Y4AsP2Sb (Imma)

Y4AsP2Sb was built from Y4As3Sb (Cmmm) by replacing 66.7% of the As by P in an ordered pattern, then rearranging the P and Sb atoms into a pattern of space group Imma.

Method
The geometry is from r2SCAN (VASP, 450 eV cutoff) under symmetry constraints. Values from PBEsol (VASP) and the machine-learned potential MACE-MPA-0 follow a separate relaxation.

Computing times, on virtual CPUs of a shared Intel Xeon server
Method | k-points | One run
r2SCAN (VASP) | 5×5×5 | not given
r2SCAN (GPAW) | 5×5×5 | 2.1 h on 8 CPUs
PBEsol (VASP) | 5×5×5 | not given
r2SCAN-L (VASP) | 5×5×5 | not given
MACE-MPA-0 | n/a | under 1 s on 1 CPU
One run is the wall time to compute the 16-atom cell from scratch, at fixed geometry with those k-points, plus any analysis of its bands, orbitals and charges, which differs between methods.

The formation energy's elemental references include orthorhombic P.

Structure
{"space_group": "Imma (No. 74)", "abc_angstrom": [8.289, 11.723, 8.293], "angles": [90, 90, 90], "sites": [["As", "4d", 0.25, 0.25, 0.75], ["P", "4b", 0, 0, 0.5], ["Sb", "4a", 0, 0, 0], ["Y", "4e", 0, 0.25, 0.4963], ["Y", "4e", 0, 0.25, 0.0045], ["Y", "8g", 0.25, 0.0022, 0.25], ["P", "4c", 0.25, 0.25, 0.25]]}

Properties
Property | Method and value
Formation energy (eV/atom) | r2SCAN gives −1.677, PBEsol gives −1.458, MACE-MPA-0 gives −1.420
Volume per atom (Å³) | r2SCAN gives 25.18, PBEsol gives 24.15, MACE-MPA-0 gives 25.21
Bulk modulus (GPa) | MACE-MPA-0 gives 76

It has no band gap in r2SCAN.

Stability
At 0 K, MACE-MPA-0 finds no imaginary vibration at the zone centre. In r2SCAN another ordering, of space group P2/m, lies 40 meV/atom lower.